Crystal record: Ca2LaYIn4Si4 (C2/m)

Ca2LaYIn4Si4 was built from CaLaAl2Si2 (P-3m1) by replacing 50% of the La by Y in an ordered pattern, then replacing Al by In.

We optimised the atoms and lattice with plane-wave r2SCAN in our DFT code, keeping the symmetry. For comparison we relaxed it with the hybrid HSE06 (our DFT code) and PBEsol (our DFT code).

Computing times, on virtual CPUs of a shared AMD EPYC server
Method | k-points | One run
r2SCAN (our DFT code) | 7×7×7 | 2.1 min on 2 CPUs
r2SCAN (VASP) | 7×7×7 | not given
PBEsol (our DFT code) | 7×7×7 | 2.4 min on 1 CPU
r2SCAN+SOC (our DFT code) | 7×7×7 | 3.8 min on 8 CPUs
HSE06 (our DFT code) | 7×7×7 | 74 s on 16 CPUs
One run is the wall time to compute the 12-atom cell from scratch, at fixed geometry with those k-points, plus any analysis of its bands, orbitals and charges, which differs between methods.

HSE06 tends to make a metal's bands too wide and its moments too large, so a GGA is often nearer to measurement. The density of states is a broadened average over interpolated bands, and can be 20% or more from the value at the Fermi level itself.

The crystal is monoclinic (C2/m). Its primitive cell in extended XYZ format, in Å:
12
Lattice="-4.3592 0 0 0 7.5051 -0.023 2.1796 -3.727 -9.1621" pbc="T T T"
In -2.18 -1.294 -6.616
In 0 2.595 -6.549
In 0 4.936 -2.647
In -2.18 1.32 -2.557
Si -2.18 6.251 -2.006
Si 0 2.495 -1.734
Si 0 -2.469 -7.439
Si -2.18 1.279 -7.19
Ca 0 7.432 -0.05
Ca 0 0.099 -9.146
Y -2.18 3.765 -4.598
La 0 0.013 -4.587

Property | Method and value
Formation energy (eV/atom) | r2SCAN gives −0.419, HSE06 gives −0.363, PBEsol gives −0.365
Volume per atom (Å³) | r2SCAN gives 25.01, HSE06 gives 24.91, PBEsol gives 23.89
Bulk modulus (GPa) | PBEsol gives 56
Density of states within 0.4 eV of E_F (states/eV per atom) | r2SCAN gives 0.35, HSE06 gives 0.31, PBEsol gives 0.38
Shear modulus (GPa) | PBEsol gives 34
Debye temperature from elasticity (K) | PBEsol gives 297

It has no band gap in r2SCAN. It has none in HSE06 either.

At 0 K, PBEsol finds a vibration that is very soft or unstable.